Relaxed structures: Ir5Co4

Films of Ir5Co4 were cut with (100) or (110) faces. Each has the bulk's composition, and bare surfaces. Indices refer to the conventional cell of the ordered crystal (I4/mmm). On the cubic axes of the simpler crystal in which Co and Ir aren't told apart, (100) is of the type {110} and (110) is of the type {100}. The in-plane lattice was held at the bulk's, and all atoms relaxed.

Ir5Co4 (I4/mmm), spin-polarized, not the ground state, relaxed in r2SCAN:
{"group": "I4/mmm", "cell": {"a": 7.848, "c": 3.78}, "sites": [["Co", "8i", 0, 0.3425, 0], ["Ir", "2a", 0, 0, 0], ["Ir", "8h", 0.1688, 0.1688, 0.5]]}

Ir5Co4 (I4/mmm), spin-polarized, not the ground state, relaxed in PBEsol:
{"group": "I4/mmm", "cell": {"a": 7.791, "c": 3.726}, "sites": [["Co", "8i", 0, 0.3386, 0], ["Ir", "2a", 0, 0, 0], ["Ir", "8h", 0.1689, 0.1689, 0.5]]}

The (100) surface of Ir5Co4 (I4/mmm), 7.8 Å film, spin-polarized, not the ground state, relaxed in r2SCAN:
18
Lattice="7.8472 0 0 0 3.7796 0 0 0 19.5283" pbc="T T F"
Ir 2.508 0 6.559
Ir 5.339 0 6.559
Co 0 0 6.84
Ir 3.924 1.89 7.638
Co 1.244 1.89 7.775
Co 6.604 1.89 7.775
Ir 2.609 0 9.102
Ir 5.238 0 9.102
Co 0 0 9.154
Ir 1.314 1.89 10.427
Co 3.924 1.89 10.374
Ir 6.533 1.89 10.427
Co 2.68 0 11.753
Co 5.167 0 11.753
Ir 0 0 11.89
Co 3.924 1.89 12.688
Ir 1.416 1.89 12.969
Ir 6.431 1.89 12.969

The (100) surface of Ir5Co4 (I4/mmm), 7.8 Å film, spin-polarized, not the ground state, relaxed in PBEsol:
18
Lattice="7.7913 0 0 0 3.7264 0 0 0 19.5283" pbc="T T F"
Ir 2.473 0 6.578
Ir 5.318 0 6.578
Co 0 0 6.83
Ir 3.896 1.863 7.638
Co 1.235 1.863 7.829
Co 6.556 1.863 7.829
Co 0 0 9.149
Ir 2.588 0 9.112
Ir 5.204 0 9.112
Ir 1.308 1.863 10.416
Co 3.896 1.863 10.379
Ir 6.483 1.863 10.416
Co 2.66 0 11.699
Co 5.131 0 11.699
Ir 0 0 11.89
Co 3.896 1.863 12.698
Ir 1.423 1.863 12.95
Ir 6.369 1.863 12.95

The (110) surface of Ir5Co4 (I4/mmm), 11.0 Å film, spin-polarized, not the ground state, relaxed in r2SCAN:
18
Lattice="3.7796 0 0 -1.8898 5.5488 0 0 0 22.2407" pbc="T T F"
Ir 0 0 6.489
Co 1.89 1.85 6.519
Co 0 3.699 6.519
Ir 1.89 0 8.316
Ir 0 1.868 8.339
Ir 1.89 3.681 8.339
Ir 0 0 10.223
Co 1.89 1.906 10.253
Co 0 3.643 10.253
Ir 1.89 0 12.018
Co 0 1.906 11.988
Co 1.89 3.643 11.988
Ir 0 0 13.924
Ir 1.89 1.868 13.902
Ir 0 3.681 13.902
Co 0 1.85 15.721
Co 1.89 3.699 15.721
Ir 1.89 0 15.752

The (110) surface of Ir5Co4 (I4/mmm), 11.0 Å film, spin-polarized, not the ground state, relaxed in PBEsol:
18
Lattice="3.7264 0 0 -1.8632 5.5093 0 0 0 22.2407" pbc="T T F"
Ir 0 0 6.53
Co 1.863 1.833 6.652
Co 0 3.677 6.652
Ir 1.863 0 8.326
Ir 0 1.86 8.351
Ir 1.863 3.649 8.351
Ir 0 0 10.237
Co 1.863 1.867 10.243
Co 0 3.642 10.243
Ir 1.863 0 12.004
Co 0 1.867 11.998
Co 1.863 3.642 11.998
Ir 0 0 13.915
Ir 1.863 1.86 13.89
Ir 0 3.649 13.89
Co 0 1.833 15.588
Co 1.863 3.677 15.588
Ir 1.863 0 15.71
